Relaxed structures: LiNi2Ge

In LiNi2Ge, one Ni atom in 16 was replaced by Mn, Co or Pt. All runs used one cell of 32 atoms, in which the atoms and the lattice relaxed.

LiNi2Ge (Fm-3m), relaxed in r2SCAN:
{"group": "Fm-3m", "cell": {"a": 5.616}, "sites": [["Ge", "4b", 0, 0, 0.5], ["Li", "4a", 0, 0, 0], ["Ni", "8c", 0.25, 0.25, 0.25]]}

LiNi2Ge (Fm-3m), relaxed in r2SCAN+rVV10:
{"group": "Fm-3m", "cell": {"a": 5.598}, "sites": [["Ge", "4b", 0, 0, 0.5], ["Li", "4a", 0, 0, 0], ["Ni", "8c", 0.25, 0.25, 0.25]]}

LiNi2Ge (Fm-3m), relaxed in HSE06:
{"group": "Fm-3m", "cell": {"a": 5.613}, "sites": [["Ge", "4b", 0, 0, 0.5], ["Li", "4a", 0, 0, 0], ["Ni", "8c", 0.25, 0.25, 0.25]]}

Mn substituting for Ni in LiNi2Ge (Fm-3m), 1 in 16, spin-polarized, relaxed in r2SCAN:
{"group": "F-43m", "cell": {"a": 11.294}, "sites": [["Ge", "16e", 0.1247, 0.1247, 0.3753], ["Ge", "16e", 0.1295, 0.1295, 0.8705], ["Li", "16e", 0.1246, 0.1246, 0.6246], ["Li", "16e", 0.1284, 0.1284, 0.1284], ["Mn", "4a", 0, 0, 0], ["Ni", "4b", 0, 0, 0.5], ["Ni", "4c", 0.25, 0.25, 0.25], ["Ni", "4d", 0.25, 0.25, 0.75], ["Ni", "24f", 0, 0, 0.2477], ["Ni", "24g", 0.0015, 0.25, 0.25]]}

Mn substituting for Ni in LiNi2Ge (Fm-3m), 1 in 16, spin-polarized, relaxed in PBEsol:
{"group": "F-43m", "cell": {"a": 11.231}, "sites": [["Ge", "16e", 0.1246, 0.1246, 0.3754], ["Ge", "16e", 0.1274, 0.1274, 0.8726], ["Li", "16e", 0.1249, 0.1249, 0.6249], ["Li", "16e", 0.1276, 0.1276, 0.1276], ["Mn", "4a", 0, 0, 0], ["Ni", "4b", 0, 0, 0.5], ["Ni", "4c", 0.25, 0.25, 0.25], ["Ni", "4d", 0.25, 0.25, 0.75], ["Ni", "24f", 0, 0, 0.2484], ["Ni", "24g", 0.001, 0.25, 0.25]]}

Mn substituting for Ni in LiNi2Ge (Fm-3m), 1 in 16, spin-polarized, relaxed in r2SCAN+rVV10:
{"group": "F-43m", "cell": {"a": 11.257}, "sites": [["Ge", "16e", 0.1247, 0.1247, 0.3753], ["Ge", "16e", 0.1295, 0.1295, 0.8705], ["Li", "16e", 0.1246, 0.1246, 0.6246], ["Li", "16e", 0.1283, 0.1283, 0.1283], ["Mn", "4a", 0, 0, 0], ["Ni", "4b", 0, 0, 0.5], ["Ni", "4c", 0.25, 0.25, 0.25], ["Ni", "4d", 0.25, 0.25, 0.75], ["Ni", "24f", 0, 0, 0.2477], ["Ni", "24g", 0.0015, 0.25, 0.25]]}

Mn substituting for Ni in LiNi2Ge (Fm-3m), 1 in 16, spin-polarized, relaxed in HSE06 (doubtful):
{"group": "F-43m", "cell": {"a": 11.428}, "sites": [["Ge", "16e", 0.124, 0.124, 0.376], ["Ge", "16e", 0.1301, 0.1301, 0.8699], ["Li", "16e", 0.1245, 0.1245, 0.6245], ["Li", "16e", 0.1297, 0.1297, 0.1297], ["Mn", "4a", 0, 0, 0], ["Ni", "4b", 0, 0, 0.5], ["Ni", "4c", 0.25, 0.25, 0.25], ["Ni", "4d", 0.25, 0.25, 0.75], ["Ni", "24f", 0, 0, 0.2483], ["Ni", "24g", 0.0008, 0.25, 0.25]]}

Co substituting for Ni in LiNi2Ge (Fm-3m), 1 in 16, relaxed in r2SCAN:
{"group": "F-43m", "cell": {"a": 11.223}, "sites": [["Co", "4a", 0, 0, 0], ["Ge", "16e", 0.1238, 0.1238, 0.8762], ["Ge", "16e", 0.1252, 0.1252, 0.3748], ["Li", "16e", 0.1251, 0.1251, 0.6251], ["Li", "16e", 0.1253, 0.1253, 0.1253], ["Ni", "4b", 0, 0, 0.5], ["Ni", "4c", 0.25, 0.25, 0.25], ["Ni", "4d", 0.25, 0.25, 0.75], ["Ni", "24f", 0, 0, 0.2497], ["Ni", "24g", 0.0004, 0.25, 0.75]]}

Co substituting for Ni in LiNi2Ge (Fm-3m), 1 in 16, relaxed in PBEsol:
{"group": "F-43m", "cell": {"a": 11.189}, "sites": [["Co", "4a", 0, 0, 0], ["Ge", "16e", 0.1238, 0.1238, 0.8762], ["Ge", "16e", 0.1252, 0.1252, 0.3748], ["Li", "16e", 0.1251, 0.1251, 0.6251], ["Li", "16e", 0.1254, 0.1254, 0.1254], ["Ni", "4b", 0, 0, 0.5], ["Ni", "4c", 0.25, 0.25, 0.25], ["Ni", "4d", 0.25, 0.25, 0.75], ["Ni", "24f", 0, 0, 0.2499], ["Ni", "24g", 0.0004, 0.25, 0.75]]}

Co substituting for Ni in LiNi2Ge (Fm-3m), 1 in 16, relaxed in r2SCAN+rVV10:
{"group": "F-43m", "cell": {"a": 11.187}, "sites": [["Co", "4a", 0, 0, 0], ["Ge", "16e", 0.1239, 0.1239, 0.8761], ["Ge", "16e", 0.1252, 0.1252, 0.3748], ["Li", "16e", 0.1251, 0.1251, 0.6251], ["Li", "16e", 0.1253, 0.1253, 0.1253], ["Ni", "4b", 0, 0, 0.5], ["Ni", "4c", 0.25, 0.25, 0.25], ["Ni", "4d", 0.25, 0.25, 0.75], ["Ni", "24f", 0, 0, 0.2497], ["Ni", "24g", 0.0004, 0.25, 0.75]]}

Co substituting for Ni in LiNi2Ge (Fm-3m), 1 in 16, relaxed in HSE06:
{"group": "F-43m", "cell": {"a": 11.212}, "sites": [["Co", "4a", 0, 0, 0], ["Ge", "16e", 0.1238, 0.1238, 0.8762], ["Ge", "16e", 0.1256, 0.1256, 0.3744], ["Li", "16e", 0.125, 0.125, 0.125], ["Li", "16e", 0.1251, 0.1251, 0.6251], ["Ni", "4b", 0, 0, 0.5], ["Ni", "4c", 0.25, 0.25, 0.25], ["Ni", "4d", 0.25, 0.25, 0.75], ["Ni", "24f", 0, 0, 0.249], ["Ni", "24g", 0.0004, 0.25, 0.75]]}

Pt substituting for Ni in LiNi2Ge (Fm-3m), 1 in 16, relaxed in r2SCAN:
{"group": "F-43m", "cell": {"a": 11.297}, "sites": [["Ge", "16e", 0.1249, 0.1249, 0.3751], ["Ge", "16e", 0.1291, 0.1291, 0.8709], ["Li", "16e", 0.1243, 0.1243, 0.6243], ["Li", "16e", 0.1276, 0.1276, 0.1276], ["Ni", "4b", 0, 0, 0.5], ["Ni", "4c", 0.25, 0.25, 0.25], ["Ni", "4d", 0.25, 0.25, 0.75], ["Ni", "24f", 0, 0, 0.2493], ["Ni", "24g", 0.0003, 0.25, 0.25], ["Pt", "4a", 0, 0, 0]]}

Pt substituting for Ni in LiNi2Ge (Fm-3m), 1 in 16, relaxed in PBEsol:
{"group": "F-43m", "cell": {"a": 11.26}, "sites": [["Ge", "16e", 0.1248, 0.1248, 0.3752], ["Ge", "16e", 0.1291, 0.1291, 0.8709], ["Li", "16e", 0.1243, 0.1243, 0.6243], ["Li", "16e", 0.1277, 0.1277, 0.1277], ["Ni", "4b", 0, 0, 0.5], ["Ni", "4c", 0.25, 0.25, 0.25], ["Ni", "4d", 0.25, 0.25, 0.75], ["Ni", "24f", 0, 0, 0.2491], ["Ni", "24g", 0.0004, 0.25, 0.25], ["Pt", "4a", 0, 0, 0]]}

Pt substituting for Ni in LiNi2Ge (Fm-3m), 1 in 16, relaxed in r2SCAN+rVV10:
{"group": "F-43m", "cell": {"a": 11.26}, "sites": [["Ge", "16e", 0.1248, 0.1248, 0.3752], ["Ge", "16e", 0.1292, 0.1292, 0.8708], ["Li", "16e", 0.1243, 0.1243, 0.6243], ["Li", "16e", 0.1277, 0.1277, 0.1277], ["Ni", "4b", 0, 0, 0.5], ["Ni", "4c", 0.25, 0.25, 0.25], ["Ni", "4d", 0.25, 0.25, 0.75], ["Ni", "24f", 0, 0, 0.2492], ["Ni", "24g", 0.0004, 0.25, 0.25], ["Pt", "4a", 0, 0, 0]]}

Pt substituting for Ni in LiNi2Ge (Fm-3m), 1 in 16, relaxed in HSE06:
{"group": "F-43m", "cell": {"a": 11.288}, "sites": [["Ge", "16e", 0.1248, 0.1248, 0.3752], ["Ge", "16e", 0.129, 0.129, 0.871], ["Li", "16e", 0.1242, 0.1242, 0.6242], ["Li", "16e", 0.1278, 0.1278, 0.1278], ["Ni", "4b", 0, 0, 0.5], ["Ni", "4c", 0.25, 0.25, 0.25], ["Ni", "4d", 0.25, 0.25, 0.75], ["Ni", "24f", 0, 0, 0.2486], ["Ni", "24g", 0.0005, 0.25, 0.25], ["Pt", "4a", 0, 0, 0]]}
